Crystal record: Ta3W3Ru2 (Immm)

This crystal was modelled from Ta3W3Mo2 (Immm) by replacing Mo by Ru.

How was it computed?
The geometry is from r2SCAN (our DFT code, 500 eV cutoff) under symmetry constraints. Values from the hybrid HSE06 (our DFT code), PBEsol (our DFT code) and the machine-learned potential MACE-MPA-0 follow a separate relaxation.

Computing times, on virtual CPUs of a shared AMD EPYC server
Method | k-points | One run
r2SCAN (our DFT code) | 12×12×12 | 3.3 min on 2 CPUs
r2SCAN (VASP) | 12×12×12 | not given
PBEsol (our DFT code) | 12×12×12 | 2.2 min on 1 CPU
MGGAC (VASP) | 12×12×12 | not given
r2SCAN+rVV10 (our DFT code) | 12×12×12 | 2.2 min on 2 CPUs
HSE06 (our DFT code) | 10×10×10 | 1.9 min on 16 CPUs
MACE-MPA-0 | n/a | under 1 s on 1 CPU
One run is the wall time to compute the 8-atom cell from scratch, at fixed geometry with those k-points, plus any analysis of its bands, orbitals and charges, which differs between methods.

A machine-learned potential finds that this structure, once disturbed, distorts and gains at least 14 meV per atom. HSE06 tends to make a metal's bands too wide and its moments too large, so a GGA is often nearer to measurement. The density of states is a broadened average over interpolated bands, and can be 20% or more from the value at the Fermi level itself.

Where are the atoms?
The crystal is orthorhombic (Immm). Its primitive cell in POSCAR format:
Ta3W3Ru2
1.0
0 0 3.1968
0 4.5334 0
-8.8667 -2.2667 -1.5984
Ru Ta W
2 3 3
Direct
0.7533 0.7533 0.5067
0.2467 0.2467 0.4933
0 0 0
0.1289 0.6289 0.2578
0.8711 0.3711 0.7422
0.5 0.5 0
0.37 0.87 0.74
0.63 0.13 0.26

What is known of its stability?
At 0 K, PBEsol finds no imaginary vibration at the zone centre, though MACE-MPA-0 finds it unstable, with imaginary vibration in a supercell of 64 atoms (down to 61i cm⁻¹).

What does the calculation predict?
Property | r2SCAN | HSE06 | PBEsol | MACE-MPA-0
Formation energy (eV/atom) | −0.044 | −0.053 | −0.030 | −0.065
Volume per atom (Å³) | 16.06 | 15.96 | 15.82 | 16.20
Bulk modulus (GPa) | n/a | n/a | 275 | 281
Density of states at E_F (states/eV per atom) | 0.96 | 0.78 | 1.00 | n/a
Shear modulus (GPa) | n/a | n/a | 91 | 93
Debye temperature from elasticity (K) | n/a | n/a | 308 | 314
Highest phonon at Γ (cm⁻¹) | n/a | n/a | 223 | 168

It has no band gap in r2SCAN, and the states at the Fermi level are mainly Ru d and W d. It has none in HSE06 either.